Mg3Hg3SeS5 (Cm)

Mg3Hg3SeS5 was built from MgHgS2 (R3m; itself made from HgTe by substitution) by replacing 16.7% of the S by Se in an ordered pattern.

Method
We optimised the atoms and lattice with plane-wave PBE in Quantum ESPRESSO, keeping the symmetry. We then ran the hybrid HSE06@PBE (GPAW) on the result. For comparison we relaxed it with the machine-learned potential PET-OMat-S.

Computing times, on virtual CPUs of a shared server
Method | k-points | One run
PBE (Quantum ESPRESSO) | 4×4×4 | 2.4 min on 8 CPUs
HSE06@PBE (GPAW) | 2×2×2 | not given
PET-OMat-S | n/a | under 1 s on 1 CPU
One run is the wall time to compute the 12-atom cell from scratch, at fixed geometry with those k-points, plus any analysis of its bands, orbitals and charges, which differs between methods.

Spin-orbit coupling is left out of the properties listed below, though the crystal holds Hg.

Structure
The crystal is monoclinic (Cm). Its primitive cell in fractional coordinates:
a, b, c = 7.161, 7.248, 7.247 Å; α, β, γ = 119.99°, 70.3°, 99.7°
Mg 0.5026 0.653 0.8193
Mg 0.502 0 0.5118
Mg 0.5026 0.347 0.1663
Se 0.6072 0 0.1308
S 0.6127 0.3327 0.7955
S 0.6127 0.6673 0.4628
S 0.1366 0.3358 0.2891
S 0.1366 0.6642 0.9533
S 0.1363 0 0.6211
Hg 0.0025 0 0.9996
Hg 0.9991 0.3331 0.6667
Hg 0.9991 0.6669 0.3337

Mg has 3 S at 2.47 to 2.49 and 1 Se at 2.61 Å.

Stability
At 0 K, PET-OMat-S finds no imaginary vibration at the zone centre. Its PBE energy of mixing from MgHgS2 and MgHgSe2 in the R3m structure is +8 meV/atom.

Properties
Property | Method and value
Band gap (eV) | PBE gives 0.63, HSE06@PBE gives 1.57
Volume per atom (Å³) | PBE gives 25.56, PET-OMat-S gives 25.56
Bulk modulus (GPa) | PET-OMat-S gives 50

In PBE the gap is direct in this ordered cell; the valence edge is mainly S p; the conduction edge is mainly Hg s and S s.